Ge5SnSe4Te2 (Pmm2)

This crystal was built from Pb5SnSe4Te2 (Pm; itself made from PbSe by substitution) by replacing Pb by Hg, then replacing Hg by Ge.

How was it computed?
VASP relaxed the cell in r2SCAN, with PBE PAW potentials (Ge_d, Se, Sn_d, Te), a 500 eV cutoff, Gaussian smearing of 0.1 eV. A copy was also relaxed with PBEsol (VASP) and the machine-learned potential PET-OMAD-S.

Computing times, on virtual CPUs of a shared AMD EPYC server
Method | k-points | One run
r2SCAN (VASP) | 6×10×6 | not given
r2SCAN (GPAW) | 6×10×6 | 7.5 min on 8 CPUs
PBEsol (VASP) | 6×10×6 | not given
MS-B86bl (VASP) | 6×10×6 | not given
PET-OMAD-S | n/a | under 1 s on 1 CPU
One run is the wall time to compute the 12-atom cell from scratch, at fixed geometry with those k-points, plus any analysis of its bands, orbitals and charges, which differs between methods.

A machine-learned potential finds that this structure, once disturbed, distorts and gains at least 121 meV per atom. The density of states is a broadened average over interpolated bands, and can be 20% or more from the value at the Fermi level itself.

Where are the atoms?
Orthorhombic, Pmm2 (No. 25), with a = 3.772 Å, b = 11.791 Å, c = 6.696 Å
Se 2h (1/2, 0.3417, 0.702), 1c (1/2, 0, 0.702), 1d (1/2, 1/2, 0.201)
Sn 1a (0, 0, 0.021)
Te 2h (1/2, 0.1812, 0.220)
Ge 2g (0, 0.3519, 0.033), 2g (0, 0.1806, 0.561), 1b (0, 1/2, 0.544)

What does the calculation predict?
Formation energy (eV/atom): r2SCAN gives 0.069, PBEsol gives −0.046, PET-OMAD-S gives −0.054
Volume per atom (Å³): r2SCAN gives 24.82, PBEsol gives 23.62, PET-OMAD-S gives 23.69
Density of states within 0.4 eV of E_F (states/eV per atom): r2SCAN gives 0.30, PBEsol gives 0.34

It has no band gap in r2SCAN.

What is known of its stability?
At 0 K, PET-OMAD-S finds it unstable, with imaginary vibration at the zone centre (down to 124i cm⁻¹). In r2SCAN it is unstable against its elements.